Relaxed structures: SnSi3

Biaxial strain was applied to SnSi3 in the (0001) plane. Positive strain is tensile. The atoms and the rest of the lattice relaxed, so that the only stress is the imposed one.

SnSi3 (P3m1), relaxed in LAK (VASP):
{"group": "P3m1", "cell": {"a": 4.063, "c": 6.758}, "sites": [["Si", "1a", 0, 0, 0.5439], ["Si", "1c", "2/3", "1/3", 0.0849], ["Si", "1c", "2/3", "1/3", 0.4357], ["Sn", "1a", 0, 0, 0.9355]]}

SnSi3 (P3m1), -2% biaxial strain in the (0001) plane, relaxed in r2SCAN (VASP):
{"group": "P3m1", "cell": {"a": 3.945, "c": 6.732}, "sites": [["Si", "1a", 0, 0, 0.5462], ["Si", "1c", "2/3", "1/3", 0.086], ["Si", "1c", "2/3", "1/3", 0.4357], ["Sn", "1a", 0, 0, 0.9321]]}

SnSi3 (P3m1), -2% biaxial strain in the (0001) plane, relaxed in PBEsol (Quantum ESPRESSO):
{"group": "P3m1", "cell": {"a": 3.933, "c": 6.716}, "sites": [["Si", "1a", 0, 0, 0.5459], ["Si", "1c", "2/3", "1/3", 0.0866], ["Si", "1c", "2/3", "1/3", 0.4364], ["Sn", "1a", 0, 0, 0.9311]]}

SnSi3 (P3m1), -2% biaxial strain in the (0001) plane, relaxed in PBE (ABINIT):
{"group": "P3m1", "cell": {"a": 3.973, "c": 6.777}, "sites": [["Si", "1a", 0, 0, 0.5454], ["Si", "1c", "2/3", "1/3", 0.0869], ["Si", "1c", "2/3", "1/3", 0.436], ["Sn", "1a", 0, 0, 0.9317]]}

SnSi3 (P3m1), -2% biaxial strain in the (0001) plane, relaxed in LAK (VASP):
{"group": "P3m1", "cell": {"a": 3.982, "c": 6.798}, "sites": [["Si", "1a", 0, 0, 0.5446], ["Si", "1c", "2/3", "1/3", 0.0875], ["Si", "1c", "2/3", "1/3", 0.435], ["Sn", "1a", 0, 0, 0.9329]]}

SnSi3 (P3m1), -1% biaxial strain in the (0001) plane, relaxed in r2SCAN (VASP):
{"group": "P3m1", "cell": {"a": 3.985, "c": 6.709}, "sites": [["Si", "1a", 0, 0, 0.5456], ["Si", "1c", "2/3", "1/3", 0.0847], ["Si", "1c", "2/3", "1/3", 0.4362], ["Sn", "1a", 0, 0, 0.9335]]}

SnSi3 (P3m1), -1% biaxial strain in the (0001) plane, relaxed in PBEsol (Quantum ESPRESSO):
{"group": "P3m1", "cell": {"a": 3.973, "c": 6.69}, "sites": [["Si", "1a", 0, 0, 0.5452], ["Si", "1c", "2/3", "1/3", 0.0853], ["Si", "1c", "2/3", "1/3", 0.4371], ["Sn", "1a", 0, 0, 0.9325]]}

SnSi3 (P3m1), -1% biaxial strain in the (0001) plane, relaxed in PBE (ABINIT):
{"group": "P3m1", "cell": {"a": 4.013, "c": 6.752}, "sites": [["Si", "1a", 0, 0, 0.5449], ["Si", "1c", "2/3", "1/3", 0.0854], ["Si", "1c", "2/3", "1/3", 0.4365], ["Sn", "1a", 0, 0, 0.9332]]}

SnSi3 (P3m1), -1% biaxial strain in the (0001) plane, relaxed in LAK (VASP):
{"group": "P3m1", "cell": {"a": 4.023, "c": 6.778}, "sites": [["Si", "1a", 0, 0, 0.5443], ["Si", "1c", "2/3", "1/3", 0.0862], ["Si", "1c", "2/3", "1/3", 0.4354], ["Sn", "1a", 0, 0, 0.9342]]}

SnSi3 (P3m1), +1% biaxial strain in the (0001) plane, relaxed in r2SCAN (VASP):
{"group": "P3m1", "cell": {"a": 4.066, "c": 6.667}, "sites": [["Si", "1a", 0, 0, 0.5447], ["Si", "1c", "2/3", "1/3", 0.0822], ["Si", "1c", "2/3", "1/3", 0.437], ["Sn", "1a", 0, 0, 0.9362]]}

SnSi3 (P3m1), +1% biaxial strain in the (0001) plane, relaxed in PBEsol (Quantum ESPRESSO):
{"group": "P3m1", "cell": {"a": 4.054, "c": 6.637}, "sites": [["Si", "1a", 0, 0, 0.5438], ["Si", "1c", "2/3", "1/3", 0.0825], ["Si", "1c", "2/3", "1/3", 0.4382], ["Sn", "1a", 0, 0, 0.9354]]}

SnSi3 (P3m1), +1% biaxial strain in the (0001) plane, relaxed in PBE (ABINIT):
{"group": "P3m1", "cell": {"a": 4.094, "c": 6.705}, "sites": [["Si", "1a", 0, 0, 0.5438], ["Si", "1c", "2/3", "1/3", 0.0828], ["Si", "1c", "2/3", "1/3", 0.4374], ["Sn", "1a", 0, 0, 0.936]]}

SnSi3 (P3m1), +1% biaxial strain in the (0001) plane, relaxed in LAK (VASP):
{"group": "P3m1", "cell": {"a": 4.104, "c": 6.74}, "sites": [["Si", "1a", 0, 0, 0.5437], ["Si", "1c", "2/3", "1/3", 0.0836], ["Si", "1c", "2/3", "1/3", 0.4359], ["Sn", "1a", 0, 0, 0.9367]]}

SnSi3 (P3m1), +2% biaxial strain in the (0001) plane, relaxed in r2SCAN (VASP):
{"group": "P3m1", "cell": {"a": 4.106, "c": 6.648}, "sites": [["Si", "1a", 0, 0, 0.5443], ["Si", "1c", "2/3", "1/3", 0.081], ["Si", "1c", "2/3", "1/3", 0.4372], ["Sn", "1a", 0, 0, 0.9375]]}

SnSi3 (P3m1), +2% biaxial strain in the (0001) plane, relaxed in PBEsol (Quantum ESPRESSO):
{"group": "P3m1", "cell": {"a": 4.094, "c": 6.615}, "sites": [["Si", "1a", 0, 0, 0.5433], ["Si", "1c", "2/3", "1/3", 0.0813], ["Si", "1c", "2/3", "1/3", 0.4387], ["Sn", "1a", 0, 0, 0.9367]]}

SnSi3 (P3m1), +2% biaxial strain in the (0001) plane, relaxed in PBE (ABINIT):
{"group": "P3m1", "cell": {"a": 4.135, "c": 6.684}, "sites": [["Si", "1a", 0, 0, 0.5433], ["Si", "1c", "2/3", "1/3", 0.0817], ["Si", "1c", "2/3", "1/3", 0.4378], ["Sn", "1a", 0, 0, 0.9372]]}

SnSi3 (P3m1), +2% biaxial strain in the (0001) plane, relaxed in LAK (VASP):
{"group": "P3m1", "cell": {"a": 4.144, "c": 6.724}, "sites": [["Si", "1a", 0, 0, 0.5436], ["Si", "1c", "2/3", "1/3", 0.0824], ["Si", "1c", "2/3", "1/3", 0.4361], ["Sn", "1a", 0, 0, 0.9379]]}

SnSi3 (P3m1), +2% biaxial strain in the (0001) plane, other dimensions held, relaxed in r2SCAN (VASP):
{"group": "P3m1", "cell": {"a": 4.106, "c": 6.687}, "sites": [["Si", "1a", 0, 0, 0.5447], ["Si", "1c", "2/3", "1/3", 0.0813], ["Si", "1c", "2/3", "1/3", 0.4368], ["Sn", "1a", 0, 0, 0.9372]]}

SnSi3 (P3m1), +2% biaxial strain in the (0001) plane, other dimensions held, relaxed in PBEsol (Quantum ESPRESSO):
{"group": "P3m1", "cell": {"a": 4.094, "c": 6.66}, "sites": [["Si", "1a", 0, 0, 0.5438], ["Si", "1c", "2/3", "1/3", 0.0817], ["Si", "1c", "2/3", "1/3", 0.4381], ["Sn", "1a", 0, 0, 0.9364]]}

SnSi3 (P3m1), +2% biaxial strain in the (0001) plane, other dimensions held, relaxed in PBE (ABINIT):
{"group": "P3m1", "cell": {"a": 4.135, "c": 6.728}, "sites": [["Si", "1a", 0, 0, 0.5436], ["Si", "1c", "2/3", "1/3", 0.0822], ["Si", "1c", "2/3", "1/3", 0.4373], ["Sn", "1a", 0, 0, 0.9369]]}

SnSi3 (P3m1), +2% biaxial strain in the (0001) plane, other dimensions held, relaxed in LAK (VASP):
{"group": "P3m1", "cell": {"a": 4.144, "c": 6.758}, "sites": [["Si", "1a", 0, 0, 0.5438], ["Si", "1c", "2/3", "1/3", 0.0828], ["Si", "1c", "2/3", "1/3", 0.4357], ["Sn", "1a", 0, 0, 0.9377]]}
